Relaxed structures: Zr4SnC2Sb

In Zr4SnC2Sb, a fraction x of the Sb atoms was replaced by As. Every composition used one cell of 16 atoms with 2 of these sites, and the atoms and the lattice relaxed.

Zr4SnC2Sb (Amm2), relaxed in r2SCAN (VASP):
{"group": "Amm2", "cell": {"a": 14.312, "b": 3.409, "c": 5.926}, "sites": [["C", "4c", 0.2538, 0, 0.6666], ["Sb", "2b", 0.5, 0, 0.3322], ["Sn", "2a", 0, 0, 0.0008], ["Zr", "4c", 0.1681, 0, 0.3334], ["Zr", "4c", 0.3406, 0, 0.0002]]}

Zr4SnC2Sb (Amm2), relaxed in PBEsol (VASP):
{"group": "Amm2", "cell": {"a": 14.299, "b": 3.369, "c": 5.831}, "sites": [["C", "4c", 0.2532, 0, "1/3"], ["Sb", "2b", 0.5, 0, 0.6669], ["Sn", "2a", 0, 0, 0.9999], ["Zr", "4c", 0.1674, 0, 0.6667], ["Zr", "4c", 0.3401, 0, 0.9999]]}

Zr8Sn2C4SbAs (Imm2), relaxed in PBEsol (VASP):
{"group": "Imm2", "cell": {"a": 3.386, "b": 27.89, "c": 5.832}, "sites": [["As", "2b", 0, 0.5, 0.6659], ["C", "4d", 0, 0.1209, 0.3327], ["C", "4d", 0, 0.3801, 0.3341], ["Sb", "2a", 0, 0, 0.6612], ["Sn", "4d", 0, 0.2502, 0.0012], ["Zr", "4d", 0, 0.0746, 0.0065], ["Zr", "4d", 0, 0.164, 0.6688], ["Zr", "4d", 0, 0.3356, 0.6654], ["Zr", "4d", 0, 0.4233, 0.9944]]}

Zr4SnC2As (Amm2), relaxed in r2SCAN (VASP):
{"group": "Amm2", "cell": {"a": 13.592, "b": 3.431, "c": 5.943}, "sites": [["As", "2b", 0.5, 0, 0.3332], ["C", "4c", 0.2669, 0, 0.6667], ["Sn", "2a", 0, 0, 0.0004], ["Zr", "4c", 0.1765, 0, 0.3333], ["Zr", "4c", 0.3601, 0, 0.9999]]}

Zr4SnC2As (Amm2), relaxed in PBEsol (VASP):
{"group": "Amm2", "cell": {"a": 13.573, "b": 3.385, "c": 5.866}, "sites": [["As", "2b", 0.5, 0, 0.3332], ["C", "4c", 0.2659, 0, 0.6666], ["Sn", "2a", 0, 0, 0.0004], ["Zr", "4c", 0.1758, 0, 0.3333], ["Zr", "4c", 0.3588, 0, 0]]}
